Relaxed structures: Au5Sn

Biaxial strain was applied to Au5Sn in the (11-20) plane. Positive strain is tensile. The atoms and the rest of the lattice relaxed, so that the only stress is the imposed one.

Au5Sn (R32), -1.5% biaxial strain in the (11-20) plane, relaxed in r2SCAN (VASP):
{"group": "C2", "cell": {"a": 8.757, "b": 5.249, "c": 5.593, "beta": 121.46}, "sites": [["Au", "2a", 0, 0.3259, 0], ["Au", "4c", 0.1654, 0.8355, 0.002], ["Au", "4c", 0.1698, 0.9995, 0.5092], ["Sn", "2b", 0, 0.5041, 0.5]]}

Au5Sn (R32), -1.5% biaxial strain in the (11-20) plane, relaxed in PBEsol (VASP):
{"group": "C2", "cell": {"a": 8.665, "b": 5.192, "c": 5.538, "beta": 121.43}, "sites": [["Au", "2a", 0, 0.3234, 0], ["Au", "4c", 0.1645, 0.8347, 0.0012], ["Au", "4c", 0.1705, 0.0014, 0.511], ["Sn", "2b", 0, 0.5045, 0.5]]}

Au5Sn (R32), -3% biaxial strain in the (11-20) plane, relaxed in r2SCAN (VASP):
{"group": "C2", "cell": {"a": 8.624, "b": 5.417, "c": 5.508, "beta": 121.46}, "sites": [["Au", "2a", 0, 0.3174, 0], ["Au", "4c", 0.1673, 0.8348, 0.0062], ["Au", "4c", 0.1702, 0.9993, 0.5106], ["Sn", "2b", 0, 0.5143, 0.5]]}

Au5Sn (R32), -3% biaxial strain in the (11-20) plane, relaxed in PBEsol (VASP):
{"group": "C2", "cell": {"a": 8.533, "b": 5.329, "c": 5.454, "beta": 121.43}, "sites": [["Au", "2a", 0, 0.3167, 0], ["Au", "4c", 0.1657, 0.8325, 0.0034], ["Au", "4c", 0.1706, 0.0033, 0.5111], ["Sn", "2b", 0, 0.5116, 0.5]]}

Au5Sn (R32), -4.5% biaxial strain in the (11-20) plane, relaxed in r2SCAN (VASP) (doubtful):
{"group": "C2", "cell": {"a": 8.491, "b": 5.678, "c": 5.423, "beta": 121.46}, "sites": [["Au", "2a", 0, 0.2962, 0], ["Au", "4c", 0.1715, 0.8378, 0.0155], ["Au", "4c", 0.1739, 0.9979, 0.52], ["Sn", "2b", 0, 0.5323, 0.5]]}

Au5Sn (R32), -4.5% biaxial strain in the (11-20) plane, relaxed in PBEsol (VASP):
{"group": "C2", "cell": {"a": 8.401, "b": 5.548, "c": 5.37, "beta": 121.43}, "sites": [["Au", "2a", 0, 0.3023, 0], ["Au", "4c", 0.1683, 0.8327, 0.0089], ["Au", "4c", 0.1723, 0.0041, 0.516], ["Sn", "2b", 0, 0.5242, 0.5]]}

Au5Sn (R32), -4.5% biaxial strain in the (11-20) plane, other dimensions held, relaxed in r2SCAN (VASP):
{"group": "C2", "cell": {"a": 8.491, "b": 5.133, "c": 5.423, "beta": 121.46}, "sites": [["Au", "2a", 0, 0.3255, 0], ["Au", "4c", 0.1657, 0.831, 0.0006], ["Au", "4c", 0.1689, 0.0032, 0.5056], ["Sn", "2b", 0, 0.5061, 0.5]]}

Au5Sn (R32), -4.5% biaxial strain in the (11-20) plane, other dimensions held, relaxed in PBEsol (VASP):
{"group": "C2", "cell": {"a": 8.401, "b": 5.079, "c": 5.37, "beta": 121.43}, "sites": [["Au", "2a", 0, 0.3238, 0], ["Au", "4c", 0.1652, 0.8308, 0.0003], ["Au", "4c", 0.1694, 0.0041, 0.5071], ["Sn", "2b", 0, 0.5064, 0.5]]}
